Relaxed structures: C

Hydrostatic pressure was applied to C. The atoms and the lattice relaxed at each pressure.

C (R-3m), relaxed in vdW-DF3-opt1 (Quantum ESPRESSO):
{"group": "R-3m", "cell": {"a": 2.463, "c": 9.909}, "sites": [["C", "6c", 0, 0, 0.3334]]}

C (R-3m), at 2 GPa, relaxed in r2SCAN+rVV10 (VASP):
{"group": "R-3m", "cell": {"a": 2.453, "c": 9.651}, "sites": [["C", "6c", 0, 0, 0.1666]]}

C (R-3m), at 2 GPa, relaxed in rev-vdW-DF2 (VASP):
{"group": "R-3m", "cell": {"a": 2.461, "c": 9.583}, "sites": [["C", "6c", 0, 0, 0.1666]]}

C (R-3m), at 2 GPa, relaxed in LDA (GPAW):
{"group": "R-3m", "cell": {"a": 2.44, "c": 9.349}, "sites": [["C", "6c", 0, 0, 0.3335]]}

C (R-3m), at 2 GPa, relaxed in vdW-DF3-opt1 (Quantum ESPRESSO):
{"group": "R-3m", "cell": {"a": 2.459, "c": 9.53}, "sites": [["C", "6c", 0, 0, 0.1666]]}

C (R-3m), at 4 GPa, relaxed in r2SCAN+rVV10 (VASP):
{"group": "R-3m", "cell": {"a": 2.45, "c": 9.393}, "sites": [["C", "6c", 0, 0, 0.1666]]}

C (R-3m), at 4 GPa, relaxed in rev-vdW-DF2 (VASP):
{"group": "R-3m", "cell": {"a": 2.458, "c": 9.316}, "sites": [["C", "6c", 0, 0, 0.3335]]}

C (R-3m), at 4 GPa, relaxed in LDA (GPAW):
{"group": "R-3m", "cell": {"a": 2.436, "c": 9.101}, "sites": [["C", "6c", 0, 0, 0.3335]]}

C (R-3m), at 4 GPa, relaxed in vdW-DF3-opt1 (Quantum ESPRESSO):
{"group": "R-3m", "cell": {"a": 2.456, "c": 9.269}, "sites": [["C", "6c", 0, 0, 0.1665]]}

C (R-3m), at 8 GPa, relaxed in r2SCAN+rVV10 (VASP):
{"group": "R-3m", "cell": {"a": 2.443, "c": 9.029}, "sites": [["C", "6c", 0, 0, 0.3335]]}

C (R-3m), at 8 GPa, relaxed in rev-vdW-DF2 (VASP):
{"group": "R-3m", "cell": {"a": 2.451, "c": 8.94}, "sites": [["C", "6c", 0, 0, 0.1664]]}

C (R-3m), at 8 GPa, relaxed in LDA (GPAW):
{"group": "R-3m", "cell": {"a": 2.43, "c": 8.729}, "sites": [["C", "6c", 0, 0, 0.3337]]}

C (R-3m), at 8 GPa, relaxed in vdW-DF3-opt1 (Quantum ESPRESSO):
{"group": "R-3m", "cell": {"a": 2.449, "c": 8.886}, "sites": [["C", "6c", 0, 0, 0.1664]]}

C (R-3m), at 8 GPa, relaxed in vdW-DF-cx (SIESTA):
{"group": "R-3m", "cell": {"a": 2.476, "c": 8.746}, "sites": [["C", "6c", 0, 0, 0.3338]]}
